Crystal record: MgPbCdZnTe4 (P2/m)

MgPbCdZnTe4 was built from Pb2CdSnTe4 (P2/m) by replacing 50% of the Pb by Mg in an ordered pattern, then replacing Sn by Zn.

How was it computed?
We optimised the atoms and lattice with plane-wave r2SCAN in our DFT code, keeping the symmetry. For comparison we relaxed it with the hybrid HSE06 (our DFT code) and PBEsol (our DFT code).

Computing times, on virtual CPUs of a shared AMD EPYC server
Method | k-points | One run
r2SCAN (our DFT code) | 5×9×5 | 2 min on 1 CPU
PBEsol (our DFT code) | 5×9×5 | 88 s on 1 CPU
LAK (VASP) | 5×9×5 | not given
TASK (VASP) | 5×9×5 | not given
B3PW91 (VASP) | 2×4×2 | not given
HSE06 (our DFT code) | 5×9×5 | 2.2 min on 8 CPUs
One run is the wall time to compute the 8-atom cell from scratch, at fixed geometry with those k-points, plus any analysis of its bands, orbitals and charges, which differs between methods. Semilocal runs correct the energies, forces and stresses of B3PW91 (VASP) for a coarse k-mesh, and a single run's time leaves them out.

A machine-learned potential finds that this structure, once disturbed, distorts and gains at least 53 meV per atom. Spin-orbit coupling is left out of the properties listed below, though the crystal holds Pb and Te.

Where are the atoms?
data_MgPbCdZnTe4
_symmetry_space_group_name_H-M 'P2/m'
_symmetry_Int_Tables_number 10
_cell_length_a 7.577
_cell_length_b 4.26
_cell_length_c 7.646
_cell_angle_alpha 90
_cell_angle_beta 110.08
_cell_angle_gamma 90
loop_
_atom_site_label
_atom_site_fract_x
_atom_site_fract_y
_atom_site_fract_z
Cd1 0.5 0.5 0
Zn1 0.5 0 0.5
Te1 0.7561 0 0.2121
Te2 0.2845 0.5 0.2735
Mg1 0 0 0
Pb1 0 0.5 0.5

What is known of its stability?
At 0 K, r2SCAN finds it unstable, with imaginary vibration at the zone centre (down to 66i cm⁻¹).

What does the calculation predict?
Property | Method and value
Band gap (eV) | r2SCAN gives 0.08, HSE06 gives 0.27, PBEsol gives 0.00
Formation energy (eV/atom) | r2SCAN gives −0.477, HSE06 gives −0.480, PBEsol gives −0.352
Volume per atom (Å³) | r2SCAN gives 28.97, HSE06 gives 28.85, PBEsol gives 27.52
Highest TO phonon at Γ (cm⁻¹) | r2SCAN gives 262, HSE06 gives 267, PBEsol gives 210

The hybrid B3PW91 in the program VASP disagrees on the band gap, giving 0.78 eV. TASK in the program VASP disagrees on the band gap, giving 0.54 eV.